Tetragonal Cs4RuO4 from first principles

The starting structure is a calculated one from the Open Quantum Materials Database.

Method
We optimised the atoms and lattice with plane-wave HSE06, keeping the symmetry. For comparison we relaxed it with r2SCAN and the machine-learned potential MACE-MPA-0.

Computing times, on virtual CPUs of a shared AMD EPYC server
Method | k-points | One run
HSE06 | 5×5×5 | 91 s on 6 CPUs
r2SCAN | 5×5×5 | 67 s on 1 CPU
r2SCAN+D3(BJ) | 5×5×5 | 51 s on 1 CPU
HISS | 3×3×3 | 54 s on 2 CPUs
MACE-MPA-0 | n/a | under 1 s on 1 CPU
One run is the wall time to compute the 9-atom cell from scratch, at fixed geometry with those k-points, plus any analysis of its bands, orbitals and charges, which differs between methods.

Bulk Cs4RuO4 was computed with parallel spins. At its relaxed geometry under PBEsol, the lower of two antiparallel starts ends about 15 meV per magnetic atom lower, so the moment, gap and stability given are not the ground state's.

Properties
Property | HSE06 | r2SCAN | MACE-MPA-0
Band gap (eV) | 1.98 | 0.65 | n/a
Formation energy (eV/atom) | −1.179 | −1.364 | −1.279
Spin moment per atom (μB) | 0.22 | 0.22 | n/a
Volume per atom (Å³) | 25.18 | 24.60 | 25.33
Bulk modulus (GPa) | n/a | n/a | 20

The hybrid HISS in a DFT program disagrees on the band gap, giving 2.77 eV. PBEsol+DMFT in the program w2dynamics has no result, as its moments came out too far above those with which the cell was relaxed.

Stability
At 0 K, PBEsol in a DFT program finds no imaginary vibration at the zone centre, though MACE-MPA-0 finds it unstable, with imaginary vibration in a supercell of 72 atoms (down to 27i cm⁻¹).

Structure
Tetragonal, I4/m (No. 87), with a = 8.696 Å, c = 5.992 Å
O 8h (0.063, 0.207, 0)
Ru 2a (0, 0, 0)
Cs 8h (0.384, 0.204, 0)

Cs has 4 O at 2.78 to 3.13 Å; Ru has 4 O at 1.88 Å.